Relaxed structures: MgCdSn4O6

One point defect at a time was put into MgCdSn4O6: O vacancy (next to 1 Cd, 1 Mg and 2 Sn); O vacancy (next to 1 Mg and 3 Sn); Sn vacancy (site 4 of 4). The perfect cell has 36 atoms. Its lattice was held, and the atoms relaxed.

MgCdSn4O6 (Cm), relaxed in r2SCAN+D3(BJ):
{"group": "Cm", "cell": {"a": 9.854, "b": 5.417, "c": 8.27, "beta": 111.67}, "sites": [["Cd", "2a", 0.3637, 0, 0.5198], ["Mg", "2a", 0.2883, 0.5, 0.1657], ["O", "4b", 0.0515, 0.243, 0.6852], ["O", "4b", 0.2761, 0.2448, 0.9859], ["O", "4b", 0.4202, 0.2543, 0.3295], ["Sn", "2a", 0.0738, 0, 0.4946], ["Sn", "2a", 0.0867, 0, 0.9081], ["Sn", "2a", 0.2381, 0.5, 0.7651], ["Sn", "2a", 0.4539, 0, 0.1456]]}

MgCdSn4O6 (Cm), relaxed in rVV10:
{"group": "Cm", "cell": {"a": 10.024, "b": 5.55, "c": 8.416, "beta": 110.89}, "sites": [["Cd", "2a", 0.3656, 0, 0.5189], ["Mg", "2a", 0.2961, 0.5, 0.166], ["O", "4b", 0.0494, 0.2429, 0.6847], ["O", "4b", 0.2741, 0.2459, 0.9878], ["O", "4b", 0.4211, 0.2559, 0.3292], ["Sn", "2a", 0.0746, 0, 0.4952], ["Sn", "2a", 0.0855, 0, 0.9107], ["Sn", "2a", 0.2357, 0.5, 0.7637], ["Sn", "2a", 0.4535, 0, 0.1421]]}

A neutral O vacancy (next to 1 Cd, 1 Mg and 2 Sn) in MgCdSn4O6 (Cm), 36-atom cell, relaxed in r2SCAN+D3(BJ):
35
Lattice="2.1793 0 -7.9781 4.8966 -8.1258 -0.5483 -4.8966 -8.1258 0.5483" pbc="T T T"
O 4.339 -12.184 -8.016
O 4.432 -4.041 -8.023
O 4.211 -9.456 -7.943
Sn 5.962 -8.174 -7.778
O -0.487 -9.483 -7.612
Sn 1.126 -5.411 -7.235
Sn 1.168 -10.813 -7.031
Sn 4.221 -5.328 -6.325
Sn 4.269 -10.962 -6.237
Sn -0.688 -8.114 -5.926
O 1.002 -6.883 -5.734
O 0.812 -14.969 -5.607
O 1.022 -1.369 -5.411
O 0.966 -12.174 -5.274
O 0.936 -9.547 -5.302
O 1.055 -4.211 -5.35
Sn 5.182 -8.135 -4.5
Cd 2.607 -13.498 -4.322
Cd 2.387 -7.953 -4.206
Cd 2.459 -2.717 -4.234
Sn 0.374 -10.809 -3.753
Sn 0.572 -5.616 -3.839
O 1.439 -14.888 -2.883
O 1.393 -1.315 -2.719
O 1.605 -12.096 -2.646
O 1.522 -9.408 -2.611
O 1.542 -4.055 -2.614
Mg 2.606 -5.287 -1.548
Mg 2.463 -10.784 -1.434
Sn 0.774 -13.51 -1.293
Sn 0.773 -2.694 -1.184
Mg -2.537 -8.093 -1.105
Sn 0.676 -8.251 -1.042
O 2.129 -6.879 -0.571
O -2.809 -6.684 0.245

A neutral O vacancy (next to 1 Cd, 1 Mg and 2 Sn) in MgCdSn4O6 (Cm), 36-atom cell, relaxed in rVV10:
35
Lattice="2.1619 0 -8.134 4.9845 -8.3254 -0.5243 -4.9845 -8.3254 0.5243" pbc="T T T"
O 4.435 -12.47 -8.115
O 4.174 -9.664 -8.104
Sn 5.977 -8.372 -7.985
O 4.459 -4.18 -8.016
Sn 1.142 -5.549 -7.379
Sn 1.144 -11.088 -7.176
Sn 4.334 -11.257 -6.297
O 5.612 -7.037 -6.343
Sn 4.272 -5.365 -6.22
Sn -0.764 -8.301 -6.094
O 0.975 -7.066 -5.846
O 1.018 -1.412 -5.541
O 0.854 -9.793 -5.43
O 1.07 -4.312 -5.392
O 1.025 -12.47 -5.284
Sn 5.213 -8.336 -4.616
Cd 2.393 -8.267 -4.404
Cd 2.703 -13.76 -4.279
Cd 2.456 -2.76 -4.289
Sn 0.631 -5.768 -3.876
Sn 0.338 -11.07 -3.799
O 1.383 -15.263 -2.976
O 1.341 -1.332 -2.794
O 1.56 -9.671 -2.701
O 1.572 -12.389 -2.605
O 1.647 -4.133 -2.579
Mg 2.404 -11.052 -1.397
Mg 2.647 -5.343 -1.43
Sn 0.764 -13.87 -1.279
Mg -2.663 -8.292 -1.204
Sn 0.76 -2.726 -1.198
Sn 0.682 -8.429 -1.141
O 2.262 -7.135 -0.909
O -2.788 -6.841 0.147
O -2.694 -9.712 0.276

A neutral O vacancy (next to 1 Mg and 3 Sn) in MgCdSn4O6 (Cm), 36-atom cell, relaxed in r2SCAN+D3(BJ):
35
Lattice="2.1793 0 -7.9781 4.8966 -8.1258 -0.5483 -4.8966 -8.1258 0.5483" pbc="T T T"
O 4.349 -12.345 -8.157
O 4.359 -9.575 -8.213
O 4.298 -6.936 -8.059
O 4.372 -4.214 -8.007
Sn 6.018 -8.179 -7.722
O -0.443 -6.95 -7.527
Sn 0.998 -10.81 -7.24
Sn 1.166 -5.43 -7.114
Sn 4.154 -10.837 -6.458
Sn 4.278 -5.434 -6.307
Sn -0.679 -7.957 -5.696
O 0.84 -9.429 -5.541
O 1.064 -14.894 -5.416
O 1.016 -12.071 -5.393
O 0.942 -4.039 -5.403
O 0.891 -1.282 -5.438
O 0.972 -6.647 -5.3
Sn 5.271 -8.064 -4.423
Cd 2.472 -13.453 -4.262
Cd 2.471 -8.079 -4.296
Cd 2.431 -2.667 -4.336
Sn 0.305 -10.796 -3.908
Sn 0.366 -5.312 -3.775
O 1.54 -9.523 -2.818
O 1.346 -12.164 -2.703
O 1.461 -6.751 -2.668
O 1.607 -4.066 -2.667
O -3.36 -9.384 -2.231
O -3.334 -6.753 -2.141
Mg 2.489 -10.925 -1.65
Mg 2.411 -5.495 -1.48
Sn 0.746 -13.574 -1.214
Sn 0.779 -8.207 -1.238
Sn 0.848 -2.642 -1.175
Mg -2.356 -8.143 -1.079

A neutral Sn vacancy (site 4 of 4) in MgCdSn4O6 (Cm), 36-atom cell, relaxed in r2SCAN+D3(BJ):
35
Lattice="2.1793 0 -7.9781 4.8966 -8.1258 -0.5483 -4.8966 -8.1258 0.5483" pbc="T T T"
O 4.577 -6.813 -8.045
O 4.559 -4.091 -8.025
Sn 6.237 -8.116 -7.609
Sn 1.099 -5.469 -7.031
Sn 1.164 -10.848 -6.875
Sn 4.168 -10.752 -6.781
Sn 4.325 -5.487 -6.356
O 5.603 -9.467 -6.009
O 0.818 -9.602 -5.362
O 1.113 -15.044 -5.28
O 1.079 -12.232 -5.325
O 0.509 -3.98 -5.29
O 1.065 -6.515 -5.234
Cd 2.214 -8.14 -4.368
Sn 5.033 -8.112 -4.39
Cd 2.257 -2.694 -4.362
Cd 2.434 -13.642 -4.108
Sn 0.175 -10.841 -3.845
Sn 0.29 -5.455 -3.725
O 1.343 -1.264 -2.809
O 1.387 -12.155 -2.726
O 1.294 -9.506 -2.733
O 1.595 -4.133 -2.705
O 1.19 -14.916 -2.628
O 1.523 -6.759 -2.583
Mg 2.484 -10.794 -1.791
Mg 2.576 -5.444 -1.52
Sn 0.993 -2.741 -1.229
Sn 0.773 -13.471 -1.146
Sn 0.837 -8.088 -1.133
Mg -2.605 -8.076 -0.944
O 2.395 -9.406 -0.382
O 2.287 -12.089 -0.305
O -2.112 -9.82 -0.227
O -2.694 -6.559 0.282

A neutral Sn vacancy (site 4 of 4) in MgCdSn4O6 (Cm), 36-atom cell, relaxed in rVV10:
35
Lattice="2.1619 0 -8.134 4.9845 -8.3254 -0.5243 -4.9845 -8.3254 0.5243" pbc="T T T"
O 4.662 -6.979 -8.231
O -0.318 -12.52 -7.688
Sn 6.345 -8.317 -7.73
Sn 1.066 -5.632 -7.206
Sn 1.147 -11.077 -7.015
Sn 4.231 -11.019 -6.891
Sn 4.386 -5.618 -6.491
O 0.694 -1.358 -5.557
O 0.768 -9.819 -5.464
O 1.09 -15.393 -5.389
O 1.053 -12.506 -5.434
O 0.513 -4.069 -5.411
O 1.076 -6.662 -5.338
Cd 2.182 -8.339 -4.429
Sn 5.081 -8.304 -4.433
Cd 2.234 -2.746 -4.417
Cd 2.424 -13.964 -4.196
Sn 0.127 -11.102 -3.915
Sn 0.257 -5.582 -3.81
O 1.376 -12.459 -2.775
O 1.284 -9.75 -2.771
O 1.604 -4.245 -2.751
O 1.309 -1.296 -2.825
O 1.214 -15.299 -2.676
O 1.504 -6.92 -2.622
Mg 2.426 -11.075 -1.798
Mg 2.585 -5.587 -1.562
Sn 0.761 -13.828 -1.153
Sn 1.024 -2.825 -1.204
Sn 0.867 -8.287 -1.104
Mg -2.717 -8.289 -0.978
O 2.5 -9.664 -0.389
O 2.327 -12.396 -0.3
O -2.121 -10.029 -0.26
O -2.751 -6.754 0.261
